Crystal record: Cu3InFe2S6 (C2)

Cu3InFe2S6 was derived from CuInS2 (P-4m2) by replacing 66.7% of the In by Fe in an ordered pattern.

Our DFT code relaxed the cell in PBEsol, with our DFT code's soft PAW datasets, plane waves to 420 eV, Gaussian smearing of 0.1 eV. That geometry also served for r2SCAN (VASP). A copy was also relaxed with the machine-learned potential PET-OMat-S.

Computing times, on virtual CPUs of a shared AMD EPYC server
Method | k-points | One run
PBEsol (our DFT code) | 6×6×4 | 3 min on 1 CPU
r2SCAN (VASP) | 6×6×4 | not given
HSE06 (our DFT code) | 6×6×4 | 3.4 min on 12 CPUs
PET-OMat-S | n/a | under 1 s on 1 CPU
PBEsol+DMFT (w2dynamics) | 8×8×6 | not given
One run is the wall time to compute the 12-atom cell from scratch, at fixed geometry with those k-points, plus any analysis of its bands, orbitals and charges, which differs between methods. DMFT's k-points and times are for primitive cells, which can have fewer atoms, and one run covers its bands and all the iterations of its loop.

The formation energy's elemental references include the S8 molecule. The density of states is a broadened average over interpolated bands, and can be 20% or more from the value at the Fermi level itself. Bulk Cu3InFe2S6 was computed with parallel spins. At its relaxed geometry under PBEsol, the lower of two antiparallel starts ends about 265 meV per magnetic atom lower, so the moment, gap and stability given are not the ground state's.

The crystal is monoclinic, C2 (No. 5), with a = 11.771 Å, b = 5.263 Å, c = 7.441 Å, β = 108.4°. Its sites are S 4c (0.0052, 0.608, 0.271), 4c (0.1658, 0.087, 0.581), 4c (0.1812, 0.055, 0.093); Cu 4c (0.3339, 0.336, 0.175), 2b (0, 0.328, 1/2); Fe 4c (0.3272, 0.335, 0.656); In 2a (0, 0.330, 0).

Property | PBEsol | PET-OMat-S | r2SCAN
Formation energy (eV/atom) | −0.362 | −0.354 | n/a
Spin moment per atom (μB) | 0.59 | n/a | 0.74
Volume per atom (Å³) | 18.22 | 19.27 | n/a
Bulk modulus (GPa) | n/a | 56 | n/a
Density of states within 0.4 eV of E_F (states/eV per atom) | 0.65 | n/a | 0.44

It has no band gap in PBEsol. Dynamical mean-field theory (PBEsol+DMFT in w2dynamics; U = 9.4 eV and J = 0.98 eV on Cu d; U = 6.6 eV and J = 0.82 eV on Fe d; a static U of 3 eV on S p) describes the paramagnet at 600 K. Such results depend on U and J, and some true Mott insulators stay metals. The paramagnet is a bad metal, in which d electrons of Fe scatter too strongly to form quasiparticles, so it has no mass enhancement. It has unscreened d moments of up to 2.9 μB.

At 0 K, PET-OMat-S finds no imaginary vibration in a supercell of 48 atoms.